Relaxed structures: Pd4In3Sn3

The Sn and In atoms of Pd4In3Sn3 were arranged in different patterns on the sites that they share. All patterns used one cell of 20 atoms with 12 of these sites, and the atoms and the lattice relaxed.

Pd4In3Sn3 (P-1), relaxed in PBEsol:
{"group": "P-1", "cell": {"a": 5.566, "b": 7.936, "c": 9.106, "alpha": 90.01, "beta": 90.13, "gamma": 90.14}, "sites": [["In", "2i", 0.1433, 0.4192, 0.1255], ["In", "2i", 0.1446, 0.9095, 0.8798], ["In", "2i", 0.1453, 0.4212, 0.6243], ["Pd", "2i", 0.3397, 0.0805, 0.6226], ["Pd", "2i", 0.3461, 0.0811, 0.1269], ["Pd", "2i", 0.3463, 0.5861, 0.3745], ["Pd", "2i", 0.3481, 0.5827, 0.8753], ["Sn", "2i", 0.1468, 0.9129, 0.3703], ["Sn", "2i", 0.4871, 0.2496, 0.8756], ["Sn", "2i", 0.4963, 0.2516, 0.3744]]}

Pd4In3Sn3 (Pm), relaxed in PBEsol:
{"group": "Pm", "cell": {"a": 5.533, "b": 9.142, "c": 7.966, "beta": 90.27}, "sites": [["In", "1a", 0.3542, 0, 0.3448], ["In", "1b", 0.6566, 0.5, 0.6702], ["In", "2c", 0.0007, 0.2501, 0.5045], ["In", "2c", 0.3594, 0.255, 0.8314], ["Pd", "1a", 0.1614, 0, 0.6724], ["Pd", "1a", 0.849, 0, 0.3364], ["Pd", "1b", 0.1586, 0.5, 0.6662], ["Pd", "1b", 0.8481, 0.5, 0.3295], ["Pd", "2c", 0.1665, 0.2533, 0.1729], ["Pd", "2c", 0.8514, 0.2461, 0.8392], ["Sn", "1a", 0.0301, 0, 0.0058], ["Sn", "1a", 0.6559, 0, 0.6722], ["Sn", "1b", 0.0092, 0.5, 0.9992], ["Sn", "1b", 0.3565, 0.5, 0.3419], ["Sn", "2c", 0.6562, 0.2441, 0.1659]]}

Pd4In3Sn3 (P2/m), relaxed in r2SCAN:
{"group": "P2/m", "cell": {"a": 5.57, "b": 4.603, "c": 8.007, "beta": 90.25}, "sites": [["In", "1g", 0.5, 0, 0.5], ["In", "2n", 0.1522, 0.5, 0.34], ["Pd", "2m", 0.3375, 0, 0.163], ["Pd", "2n", 0.3429, 0.5, 0.6703], ["Sn", "1e", 0.5, 0.5, 0], ["Sn", "2m", 0.1489, 0, 0.828]]}

Pd4In3Sn3 (P2/m), relaxed in PBEsol:
{"group": "P2/m", "cell": {"a": 5.526, "b": 4.574, "c": 7.978, "beta": 90.17}, "sites": [["In", "1g", 0.5, 0, 0.5], ["In", "2n", 0.1511, 0.5, 0.3409], ["Pd", "2m", 0.3428, 0, 0.1635], ["Pd", "2n", 0.346, 0.5, 0.6706], ["Sn", "1e", 0.5, 0.5, 0], ["Sn", "2m", 0.1467, 0, 0.8283]]}
